Relaxed structures: Mo3Ga

In Mo3Ga, one Ga atom in 8 was replaced by Al, Si or Pb. All runs used one cell of 32 atoms, in which the atoms and the lattice relaxed.

Si substituting for Ga in Mo3Ga (Pm-3n), 1 in 8, relaxed in r2SCAN (VASP):
{"group": "Im-3", "cell": {"a": 9.876}, "sites": [["Ga", "6b", 0, 0, 0.5], ["Ga", "8c", 0.25, 0.25, 0.25], ["Mo", "24g", 0, 0.1244, 0.2482], ["Mo", "24g", 0, 0.375, 0.2499], ["Si", "2a", 0, 0, 0]]}

Si substituting for Ga in Mo3Ga (Pm-3n), 1 in 8, relaxed in PBE (Quantum ESPRESSO):
{"group": "Im-3", "cell": {"a": 9.907}, "sites": [["Ga", "6b", 0, 0, 0.5], ["Ga", "8c", 0.25, 0.25, 0.25], ["Mo", "24g", 0, 0.1244, 0.248], ["Mo", "24g", 0, 0.375, 0.2499], ["Si", "2a", 0, 0, 0]]}

Pb substituting for Ga in Mo3Ga (Pm-3n), 1 in 8, relaxed in r2SCAN (VASP):
{"group": "Im-3", "cell": {"a": 9.947}, "sites": [["Ga", "6b", 0, 0, 0.5], ["Ga", "8c", 0.25, 0.25, 0.25], ["Mo", "24g", 0, 0.1271, 0.2569], ["Mo", "24g", 0, 0.3754, 0.2505], ["Pb", "2a", 0, 0, 0]]}

Pb substituting for Ga in Mo3Ga (Pm-3n), 1 in 8, relaxed in PBE (Quantum ESPRESSO):
{"group": "Im-3", "cell": {"a": 9.979}, "sites": [["Ga", "6b", 0, 0, 0.5], ["Ga", "8c", 0.25, 0.25, 0.25], ["Mo", "24g", 0, 0.127, 0.2569], ["Mo", "24g", 0, 0.3754, 0.2505], ["Pb", "2a", 0, 0, 0]]}
